Crystal record: As6S2Te7 (C2/m)

As6S2Te7 was derived from Sb6S2Te7 (C2/m; itself made from Sb2Te3 by substitution) by replacing Sb by As.

The geometry is from r2SCAN+D3(BJ) (VASP, 450 eV cutoff) under symmetry constraints. Single-point runs followed with the hybrid HSE06+D3(BJ) (VASP). Values from rev-vdW-DF2 (VASP) and the machine-learned potential MACE-MPA-0+D3(BJ) follow a separate relaxation.

Computing times, on virtual CPUs of a shared Intel Xeon server
Method | k-points | One run
r2SCAN+D3(BJ) (VASP) | 6×6×6 | not given
r2SCAN+D3(BJ) (GPAW) | 6×6×6 | 26 min on 8 CPUs
rev-vdW-DF2 (VASP) | 6×6×6 | not given
HSE06+D3(BJ) (VASP) | 3×3×3 | not given
MACE-MPA-0+D3(BJ) | n/a | under 1 s on 1 CPU
One run is the wall time to compute the 15-atom cell from scratch, at fixed geometry with those k-points, plus any analysis of its bands, orbitals and charges, which differs between methods.

Spin-orbit coupling is left out of the properties listed below, though the crystal holds Te. The formation energy's elemental references include the S8 molecule.

Monoclinic, C2/m (No. 12), with a = 19.942 Å, b = 3.965 Å, c = 13.211 Å, β = 130.1°
S 4i (0.0224, 0, 0.2322)
As 4i (0.5123, 0, 0.3492), 4i (0.1993, 0, 0.6971), 4i (0.8736, 0, 0.0454)
Te 4i (0.2909, 0, 0.4387), 4i (0.3320, 0, 0.1636), 2c (0, 0, 1/2), 4i (0.6163, 0, 0.0968)

Property | r2SCAN+D3(BJ) | HSE06+D3(BJ) | rev-vdW-DF2 | MACE-MPA-0+D3(BJ)
Band gap (eV) | 0.25 | 0.43 | 0.10 | n/a
Formation energy (eV/atom) | 0.010 | n/a | −0.026 | −0.041
Volume per atom (Å³) | 26.64 | n/a | 26.71 | 25.60

The r2SCAN+D3(BJ) gap is so narrow that the bands may be crossed or inverted.

At 0 K, MACE-MPA-0+D3(BJ) finds it unstable, with imaginary vibration at the zone centre (down to 86i cm⁻¹).